Trigonal CsReF6 from first principles

The starting structure is a calculated one from the Alexandria database (agm002389374).

The geometry is from r2SCAN (VASP, 520 eV cutoff) under symmetry constraints. Single-point runs followed with the hybrid HSE06 (Quantum ESPRESSO) and PBEsol+SOC (VASP). Values from PBEsol (GPAW) follow a separate relaxation.

Computing times, on virtual CPUs of a shared Intel Xeon server
Method | k-points | One run
r2SCAN (VASP) | 5×5×5 | not given
PBEsol (GPAW) | 5×5×5 | 1.8 min on 2 CPUs
PBEsol+SOC (VASP) | 5×5×5 | not given
mBJ (VASP) | 5×5×5 | not given
HSE06 (Quantum ESPRESSO) | 3×3×3 | not given
One run is the wall time to compute the 8-atom cell from scratch, at fixed geometry with those k-points, plus any analysis of its bands, orbitals and charges, which differs between methods.

Optical values are for the mean permittivity over polarisations, from direct transitions, broadened by 0.1 eV or more, and lack excitons, local fields and phonons. They have a k-mesh of their own (8×8×8), which can leave them a few per cent off. In tests on transparent crystals, the index at 589 nm was typically 11% too high in PBEsol and 6% too high in r2SCAN. Where d or f shells are partly filled, semilocal DFT can put their empty levels several eV too low, or make an insulator a metal, and the spectrum is then far off. In tests on known crystals, the index and extinction at 193 nm were typically 0.1 off, and at times 0.6. Bulk CsReF6 was computed with parallel spins. At its relaxed geometry under PBEsol, one antiparallel start ends about 30 meV per magnetic atom higher, and no other order was tried.

data_CsReF6
_symmetry_space_group_name_H-M 'R-3m'
_symmetry_Int_Tables_number 166
_cell_length_a 8.006
_cell_length_b 8.006
_cell_length_c 7.959
_cell_angle_alpha 90
_cell_angle_beta 90
_cell_angle_gamma 120
loop_
_atom_site_label
_atom_site_fract_x
_atom_site_fract_y
_atom_site_fract_z
F1 0.2211 0.4422 0.0286
Cs1 0 0 0
Re1 0 0 0.5

Re has 6 F at 1.91 Å.

Property | r2SCAN | HSE06 | PBEsol | PBEsol+SOC
Band gap (eV) | 0.00 | 0.40 | 0.00 | 0.22
Formation energy (eV/atom) | −2.583 | n/a | −2.411 | n/a
Spin moment per atom (μB) | 0.25 | 0.25 | 0.25 | 0.23
Volume per atom (Å³) | 18.41 | n/a | 18.53 | n/a
Reflectance at 589 nm (%) | 5.8 | n/a | 5.5 | n/a
Refractive index at 589 nm | 1.63 | n/a | 1.61 | n/a
Extinction coefficient at 193 nm | 0.95 | n/a | 0.20 | n/a
Bulk modulus (GPa) | n/a | n/a | 14 | n/a

It has no band gap in r2SCAN. The hybrid B3LYP in the program VASP has no result, as it failed a test of convergence.

A sample of this composition has been made, with a cell that fits R-3 (quoted by Mazej et al., 2007).

At 0 K, PBEsol finds a vibration that is very soft or unstable.